Li4CuAg3S4 (I-42m)

This crystal was derived from LiCuS (F-43m; itself made from Li2S by substitution) by rearranging the Li and Cu atoms into a pattern of space group P42/mmc, then replacing 75% of the Cu by Ag in an ordered pattern.

Method
The geometry is from PBEsol (420 eV cutoff) under symmetry constraints. Single-point runs followed with the hybrid HSE06. Values from the machine-learned potential PET-OMAD-S and r2SCAN follow a separate relaxation.

Computing times, on virtual CPUs of a shared Intel Xeon (Granite Rapids) server
Method | k-points | One run
PBEsol | 5×5×5 | 68 s on 1 CPU
r2SCAN | 5×5×5 | 58 s on 1 CPU
HSE06 | 3×3×3 | 2.5 min on 2 CPUs
PET-OMAD-S | n/a | under 1 s on 1 CPU
One run is the wall time to compute the 12-atom cell from scratch, at fixed geometry with those k-points, plus any analysis of its bands, orbitals and charges, which differs between methods.

The formation energy's elemental references include the S8 molecule.

Structure
{"space_group": "I-42m (No. 121)", "abc_angstrom": [5.805, 5.805, 11.719], "angles": [90, 90, 90], "sites": [["Li", "4c", 0, 0.5, 0], ["Ag", "4e", 0, 0, 0.2626], ["S", "8i", 0.2329, 0.2329, 0.1187], ["Li", "4d", 0, 0.5, 0.25], ["Ag", "2b", 0, 0, 0.5], ["Cu", "2a", 0, 0, 0]]}

Stability
At 0 K, PBEsol finds no imaginary vibration at the zone centre.

Properties
Property | PBEsol | HSE06 | PET-OMAD-S | r2SCAN
Band gap (eV) | 0.12 | 1.38 | n/a | 0.53
Formation energy (eV/atom) | −0.688 | n/a | −0.686 | −0.792
Volume per atom (Å³) | 16.45 | n/a | 16.40 | 17.06
Bulk modulus (GPa) | 65 | n/a | 63 | 60
Harmonic-mean electron mass (m_e) | n/a | n/a | n/a | 0.105
Harmonic-mean hole mass (m_e) | n/a | n/a | n/a | 0.29
Shear modulus (GPa) | 21 | n/a | 21 | 21

The PBEsol gap is so narrow that the bands may be crossed or inverted.